Relaxed structures: CaGe2O5

In CaGe2O5, one Ge atom in 8 (6-fold site) was replaced by Zn, As or Se. All runs used one cell of 32 atoms, in which the atoms and the lattice relaxed.

Zn substituting for Ge (6-fold site) in CaGe2O5 (C2/c), 1 in 8, spin-polarized, relaxed in r2SCAN:
{"group": "P-1", "cell": {"a": 6.575, "b": 7.711, "c": 7.967, "alpha": 68.64, "beta": 87.44, "gamma": 86.56}, "sites": [["Ca", "2i", 0.0917, 0.7276, 0.0639], ["Ca", "2i", 0.4005, 0.7771, 0.4441], ["Ge", "1d", 0.5, 0, 0], ["Ge", "2i", 0.1228, 0.0571, 0.682], ["Ge", "2i", 0.2534, 0.2365, 0.2403], ["Ge", "2i", 0.3853, 0.4376, 0.814], ["O", "2i", 0.0164, 0.8337, 0.7536], ["O", "2i", 0.0681, 0.7702, 0.3523], ["O", "2i", 0.1401, 0.4349, 0.2976], ["O", "2i", 0.2068, 0.4031, 0.9911], ["O", "2i", 0.2307, 0.041, 0.8893], ["O", "2i", 0.2914, 0.0809, 0.4979], ["O", "2i", 0.2926, 0.4558, 0.6079], ["O", "2i", 0.3815, 0.0479, 0.1912], ["O", "2i", 0.4302, 0.7479, 0.1295], ["O", "2i", 0.4987, 0.6547, 0.7553], ["Zn", "1g", 0, 0.5, 0.5]]}

Zn substituting for Ge (6-fold site) in CaGe2O5 (C2/c), 1 in 8, spin-polarized, relaxed in PBEsol:
{"group": "P-1", "cell": {"a": 6.576, "b": 7.613, "c": 7.929, "alpha": 69.31, "beta": 86.7, "gamma": 85.82}, "sites": [["Ca", "2i", 0.0937, 0.7182, 0.0609], ["Ca", "2i", 0.403, 0.7732, 0.4448], ["Ge", "1d", 0.5, 0, 0], ["Ge", "2i", 0.1251, 0.0578, 0.6841], ["Ge", "2i", 0.2509, 0.243, 0.2486], ["Ge", "2i", 0.3845, 0.4414, 0.8178], ["O", "2i", 0.0177, 0.8351, 0.7521], ["O", "2i", 0.0699, 0.7641, 0.3567], ["O", "2i", 0.1308, 0.4439, 0.3009], ["O", "2i", 0.2044, 0.4117, 0.998], ["O", "2i", 0.228, 0.0455, 0.8918], ["O", "2i", 0.2968, 0.0825, 0.4996], ["O", "2i", 0.2993, 0.4498, 0.61], ["O", "2i", 0.3754, 0.045, 0.1953], ["O", "2i", 0.4283, 0.7468, 0.1242], ["O", "2i", 0.4857, 0.6659, 0.7564], ["Zn", "1g", 0, 0.5, 0.5]]}

Zn substituting for Ge (6-fold site) in CaGe2O5 (C2/c), 1 in 8, spin-polarized, relaxed in r2SCAN+D3(BJ)-ATM:
{"group": "P-1", "cell": {"a": 6.547, "b": 7.685, "c": 7.958, "alpha": 68.69, "beta": 87.37, "gamma": 86.34}, "sites": [["Ca", "2i", 0.091, 0.7277, 0.0639], ["Ca", "2i", 0.4017, 0.7761, 0.4441], ["Ge", "1d", 0.5, 0, 0], ["Ge", "2i", 0.123, 0.0567, 0.6819], ["Ge", "2i", 0.2528, 0.2366, 0.2409], ["Ge", "2i", 0.3848, 0.4381, 0.8148], ["O", "2i", 0.0181, 0.8326, 0.7531], ["O", "2i", 0.0691, 0.7699, 0.3536], ["O", "2i", 0.1416, 0.4361, 0.2982], ["O", "2i", 0.2058, 0.4043, 0.9918], ["O", "2i", 0.2295, 0.0427, 0.8893], ["O", "2i", 0.2921, 0.0805, 0.4978], ["O", "2i", 0.2933, 0.4543, 0.6086], ["O", "2i", 0.381, 0.0472, 0.1915], ["O", "2i", 0.4295, 0.7478, 0.128], ["O", "2i", 0.4975, 0.6557, 0.7557], ["Zn", "1g", 0, 0.5, 0.5]]}

As substituting for Ge (6-fold site) in CaGe2O5 (C2/c), 1 in 8, relaxed in r2SCAN:
{"group": "P-1", "cell": {"a": 6.565, "b": 7.649, "c": 7.894, "alpha": 69.37, "beta": 86.94, "gamma": 84.9}, "sites": [["As", "1d", 0.5, 0, 0], ["Ca", "2i", 0.1426, 0.0371, 0.6936], ["Ca", "2i", 0.3529, 0.4671, 0.8063], ["Ge", "1g", 0, 0.5, 0.5], ["Ge", "2i", 0.1202, 0.6937, 0.0636], ["Ge", "2i", 0.249, 0.253, 0.2524], ["Ge", "2i", 0.3745, 0.8047, 0.4392], ["O", "2i", 0.0245, 0.7063, 0.8538], ["O", "2i", 0.0494, 0.3384, 0.7506], ["O", "2i", 0.1282, 0.3043, 0.4436], ["O", "2i", 0.1908, 0.9969, 0.3883], ["O", "2i", 0.2229, 0.9125, 0.0065], ["O", "2i", 0.2643, 0.5908, 0.4956], ["O", "2i", 0.3105, 0.5074, 0.1139], ["O", "2i", 0.3686, 0.2009, 0.0586], ["O", "2i", 0.4496, 0.1689, 0.7419], ["O", "2i", 0.4759, 0.7888, 0.6475]]}

As substituting for Ge (6-fold site) in CaGe2O5 (C2/c), 1 in 8, relaxed in PBEsol:
{"group": "P-1", "cell": {"a": 6.557, "b": 7.646, "c": 7.908, "alpha": 69.38, "beta": 87.11, "gamma": 84.89}, "sites": [["As", "1d", 0.5, 0, 0], ["Ca", "2i", 0.1451, 0.0356, 0.6928], ["Ca", "2i", 0.3509, 0.4685, 0.8068], ["Ge", "1g", 0, 0.5, 0.5], ["Ge", "2i", 0.1202, 0.694, 0.0637], ["Ge", "2i", 0.2489, 0.2529, 0.2523], ["Ge", "2i", 0.3746, 0.8046, 0.4389], ["O", "2i", 0.0272, 0.7042, 0.8524], ["O", "2i", 0.0505, 0.3366, 0.7506], ["O", "2i", 0.129, 0.3019, 0.4457], ["O", "2i", 0.1878, 0.9965, 0.3876], ["O", "2i", 0.222, 0.915, 0.0041], ["O", "2i", 0.2667, 0.5881, 0.4979], ["O", "2i", 0.3132, 0.5075, 0.1145], ["O", "2i", 0.3676, 0.2026, 0.0566], ["O", "2i", 0.4491, 0.1694, 0.7429], ["O", "2i", 0.4735, 0.7915, 0.6487]]}

As substituting for Ge (6-fold site) in CaGe2O5 (C2/c), 1 in 8, relaxed in r2SCAN+D3(BJ)-ATM:
{"group": "P-1", "cell": {"a": 6.538, "b": 7.625, "c": 7.886, "alpha": 69.39, "beta": 86.99, "gamma": 84.77}, "sites": [["As", "1d", 0.5, 0, 0], ["Ca", "2i", 0.1449, 0.0358, 0.693], ["Ca", "2i", 0.3512, 0.4684, 0.8067], ["Ge", "1g", 0, 0.5, 0.5], ["Ge", "2i", 0.1201, 0.6943, 0.0639], ["Ge", "2i", 0.249, 0.2529, 0.2523], ["Ge", "2i", 0.3746, 0.8042, 0.4389], ["O", "2i", 0.0255, 0.7049, 0.854], ["O", "2i", 0.0495, 0.3376, 0.7504], ["O", "2i", 0.1282, 0.3037, 0.4437], ["O", "2i", 0.1899, 0.9967, 0.3871], ["O", "2i", 0.2222, 0.9138, 0.0058], ["O", "2i", 0.2653, 0.5895, 0.4962], ["O", "2i", 0.3113, 0.5075, 0.115], ["O", "2i", 0.3685, 0.2014, 0.0584], ["O", "2i", 0.4496, 0.1697, 0.7421], ["O", "2i", 0.4747, 0.7908, 0.6473]]}

Se substituting for Ge (6-fold site) in CaGe2O5 (C2/c), 1 in 8, relaxed in r2SCAN:
{"group": "P-1", "cell": {"a": 6.615, "b": 7.774, "c": 7.8, "alpha": 69.27, "beta": 85.91, "gamma": 86.26}, "sites": [["Ca", "2i", 0.1274, 0.7038, 0.0429], ["Ca", "2i", 0.3837, 0.7941, 0.451], ["Ge", "1d", 0.5, 0, 0], ["Ge", "2i", 0.1264, 0.0543, 0.69], ["Ge", "2i", 0.2518, 0.2468, 0.2445], ["Ge", "2i", 0.3824, 0.4406, 0.8129], ["O", "2i", 0.0197, 0.8416, 0.7302], ["O", "2i", 0.0598, 0.7675, 0.3385], ["O", "2i", 0.1396, 0.4435, 0.2974], ["O", "2i", 0.1961, 0.397, 0.9921], ["O", "2i", 0.2363, 0.0199, 0.8985], ["O", "2i", 0.2899, 0.4751, 0.5967], ["O", "2i", 0.3011, 0.0972, 0.5005], ["O", "2i", 0.3716, 0.0531, 0.1924], ["O", "2i", 0.4438, 0.7479, 0.1471], ["O", "2i", 0.478, 0.6565, 0.7801], ["Se", "1g", 0, 0.5, 0.5]]}

Se substituting for Ge (6-fold site) in CaGe2O5 (C2/c), 1 in 8, relaxed in PBEsol:
{"group": "P-1", "cell": {"a": 6.615, "b": 7.781, "c": 7.799, "alpha": 69.26, "beta": 86.02, "gamma": 86.37}, "sites": [["Ca", "2i", 0.1277, 0.7039, 0.0426], ["Ca", "2i", 0.3825, 0.7944, 0.4519], ["Ge", "1d", 0.5, 0, 0], ["Ge", "2i", 0.1263, 0.0546, 0.69], ["Ge", "2i", 0.2521, 0.2471, 0.2446], ["Ge", "2i", 0.3822, 0.4407, 0.8126], ["O", "2i", 0.0214, 0.8399, 0.7296], ["O", "2i", 0.0607, 0.7666, 0.3387], ["O", "2i", 0.1404, 0.4454, 0.2963], ["O", "2i", 0.194, 0.3975, 0.9919], ["O", "2i", 0.2339, 0.0191, 0.9013], ["O", "2i", 0.2897, 0.4767, 0.5946], ["O", "2i", 0.3036, 0.0967, 0.501], ["O", "2i", 0.3717, 0.0511, 0.1947], ["O", "2i", 0.4422, 0.7476, 0.1487], ["O", "2i", 0.4757, 0.6586, 0.7804], ["Se", "1g", 0, 0.5, 0.5]]}

Se substituting for Ge (6-fold site) in CaGe2O5 (C2/c), 1 in 8, relaxed in r2SCAN+D3(BJ)-ATM:
{"group": "P-1", "cell": {"a": 6.589, "b": 7.75, "c": 7.792, "alpha": 69.28, "beta": 85.9, "gamma": 86.12}, "sites": [["Ca", "2i", 0.126, 0.705, 0.0431], ["Ca", "2i", 0.3852, 0.7928, 0.4509], ["Ge", "1d", 0.5, 0, 0], ["Ge", "2i", 0.1263, 0.054, 0.6896], ["Ge", "2i", 0.2519, 0.2468, 0.2446], ["Ge", "2i", 0.3823, 0.4408, 0.8133], ["O", "2i", 0.0205, 0.8406, 0.73], ["O", "2i", 0.0611, 0.7675, 0.3397], ["O", "2i", 0.14, 0.4443, 0.2972], ["O", "2i", 0.1958, 0.3976, 0.9924], ["O", "2i", 0.235, 0.0219, 0.8984], ["O", "2i", 0.2911, 0.4729, 0.597], ["O", "2i", 0.3015, 0.0967, 0.5004], ["O", "2i", 0.3717, 0.0525, 0.1927], ["O", "2i", 0.4427, 0.748, 0.146], ["O", "2i", 0.4769, 0.6576, 0.7799], ["Se", "1g", 0, 0.5, 0.5]]}
